Computed properties of Zr2TiC2 (P4/mbm)

This crystal was derived from Zr2TiSi2 (P4/mbm) by replacing Si by C.

Method
Structure relaxed by r2SCAN in the program VASP. Relaxed separately: PBEsol (GPAW) and the machine-learned potential PET-OMAD-S.

Computing times, on virtual CPUs of a shared AMD EPYC server
Method | k-points | One run
r2SCAN (VASP) | 5×5×10 | not given
r2SCAN (GPAW) | 5×5×10 | 3 min on 6 CPUs
PBEsol (GPAW) | 5×5×10 | 2.8 min on 2 CPUs
OFR2 (VASP) | 5×5×10 | not given
PET-OMAD-S | n/a | under 1 s on 1 CPU
PBEsol+DMFT (w2dynamics) | 10×6×6 | not given
One run is the wall time to compute the 10-atom cell from scratch, at fixed geometry with those k-points, plus any analysis of its bands, orbitals and charges, which differs between methods. DMFT's k-points and times are for primitive cells, which can have fewer atoms, and one run covers its bands and all the iterations of its loop.

The formation energy's elemental references include diamond-cubic C. The density of states is a broadened average over interpolated bands, and can be 20% or more from the value at the Fermi level itself.

Properties
Method | Formation energy (eV/atom) | Volume per atom (Å³) | Bulk modulus (GPa) | Density of states at E_F (states/eV per atom)
r2SCAN | −0.550 | 13.09 | n/a | 0.79
PBEsol | −0.512 | 12.64 | n/a | 0.80
PET-OMAD-S | −0.536 | 12.67 | 188 | n/a

It has no band gap in r2SCAN, and the states at the Fermi level are mainly Ti d and Zr d. Dynamical mean-field theory (PBEsol+DMFT in w2dynamics; U = 3.7 eV and J = 0.57 eV on Ti d) describes the paramagnet at 600 K. Such results depend on U and J. The paramagnet is a Fermi liquid. It has a mass enhancement of 1.2 and no large unscreened d moment.

Stability
At 0 K, PET-OMAD-S finds no imaginary vibration in a supercell of 20 atoms.

Structure
The crystal is tetragonal (P4/mbm). Its primitive cell in extended XYZ format, in Å:
10
Lattice="6.298 0 0 0 6.298 0 0 0 3.3006" pbc="T T T"
C 2.143 5.292 1.65
C 4.155 1.006 1.65
C 1.006 2.143 1.65
C 5.292 4.155 1.65
Ti 0 0 1.65
Ti 3.149 3.149 1.65
Zr 1.006 4.155 0
Zr 5.292 2.143 0
Zr 2.143 1.006 0
Zr 4.155 5.292 0